Hf2ZrSTe3Se2 (Cm)

This crystal was built from Hf2ZrSSe5 (Cm; itself made from HfSe2 by substitution) by replacing 60% of the Se by Te in an ordered pattern.

VASP relaxed the cell in r2SCAN+D3(BJ), with PBE PAW potentials (S, Se, Zr_sv, Te, Hf_pv), a 450 eV cutoff, Gaussian smearing of 0.1 eV. That geometry also served for LDA (Quantum ESPRESSO). A copy was also relaxed with rev-vdW-DF2 (VASP).

Computing times, on virtual CPUs of a shared Intel Xeon server
Method | k-points | One run
r2SCAN+D3(BJ) (VASP) | 9×6×9 | not given
r2SCAN+D3(BJ) (GPAW) | 9×6×9 | 23 min on 8 CPUs
rev-vdW-DF2 (VASP) | 9×6×9 | not given
LDA (Quantum ESPRESSO) | 9×6×9 | not given
r2SCAN+rVV10 (VASP) | 9×6×9 | not given
One run is the wall time to compute the 9-atom cell from scratch, at fixed geometry with those k-points, plus any analysis of its bands, orbitals and charges, which differs between methods.

The formation energy's elemental references include the S8 molecule. The density of states is a broadened average over interpolated bands, and can be 20% or more from the value at the Fermi level itself.

The crystal is monoclinic (Cm). Its primitive cell in POSCAR format:
Hf2ZrSTe3Se2
1.0
0 3.8474 0
0.2108 0 6.5654
9.9386 -1.9237 0.3339
S Se Te Zr Hf
1 2 3 1 2
Direct
0.5615 0.8028 0.123
0.4369 0.2305 0.8738
0.7752 0.2238 0.5505
0.8967 0.7168 0.7934
0.1054 0.2903 0.2108
0.2245 0.7293 0.4491
0.0011 0.9985 0.0021
0.3342 0.0006 0.6683
0.6645 0.0075 0.3291

Method | Formation energy (eV/atom) | Volume per atom (Å³) | Density of states within 0.4 eV of E_F (states/eV per atom)
r2SCAN+D3(BJ) | −1.327 | 27.86 | 0.16
rev-vdW-DF2 | −1.146 | 27.26 | 0.23
LDA | n/a | n/a | 0.23

It has no band gap in r2SCAN+D3(BJ), and the states at the Fermi level are mainly Hf d, Zr d and Te p.

Its r2SCAN+D3(BJ) energy of mixing from Hf2ZrSSe5 and Hf2ZrSTe5 in the Cm structure is +6 meV/atom.